Relaxed structures: NbSSe

Biaxial strain was applied to NbSSe in the (0001) plane. Positive strain is tensile. Indices refer to the conventional cell of the ordered crystal (R3m). The atoms and the rest of the lattice relaxed, so that the only stress is the imposed one.

NbSSe (R3m), -1.6% biaxial strain in the (0001) plane, relaxed in PBE+D3(BJ) (VASP):
{"group": "R3m", "cell": {"a": 3.306, "c": 18.189}, "sites": [["Nb", "3a", 0, 0, 0.9966], ["S", "3a", 0, 0, 0.2459], ["Se", "3a", 0, 0, 0.4263]]}

NbSSe (R3m), -0.8% biaxial strain in the (0001) plane, relaxed in PBE+D3(BJ) (VASP):
{"group": "R3m", "cell": {"a": 3.333, "c": 18.152}, "sites": [["Nb", "3a", 0, 0, 0.0035], ["S", "3a", 0, 0, 0.7538], ["Se", "3a", 0, 0, 0.574]]}

NbSSe (R3m), +0.8% biaxial strain in the (0001) plane, relaxed in PBE+D3(BJ) (VASP):
{"group": "R3m", "cell": {"a": 3.386, "c": 18.076}, "sites": [["Nb", "3a", 0, 0, 0.9964], ["S", "3a", 0, 0, 0.2469], ["Se", "3a", 0, 0, 0.4254]]}

NbSSe (R3m), +1.6% biaxial strain in the (0001) plane, relaxed in PBE+D3(BJ) (VASP):
{"group": "R3m", "cell": {"a": 3.413, "c": 18.026}, "sites": [["Nb", "3a", 0, 0, 0.0037], ["S", "3a", 0, 0, 0.7528], ["Se", "3a", 0, 0, 0.5749]]}

NbSSe (R3m), +1.6% biaxial strain in the (0001) plane, other dimensions held, relaxed in PBE+D3(BJ) (VASP):
{"group": "R3m", "cell": {"a": 3.413, "c": 18.118}, "sites": [["Nb", "3a", 0, 0, 0.0036], ["S", "3a", 0, 0, 0.7524], ["Se", "3a", 0, 0, 0.5752]]}
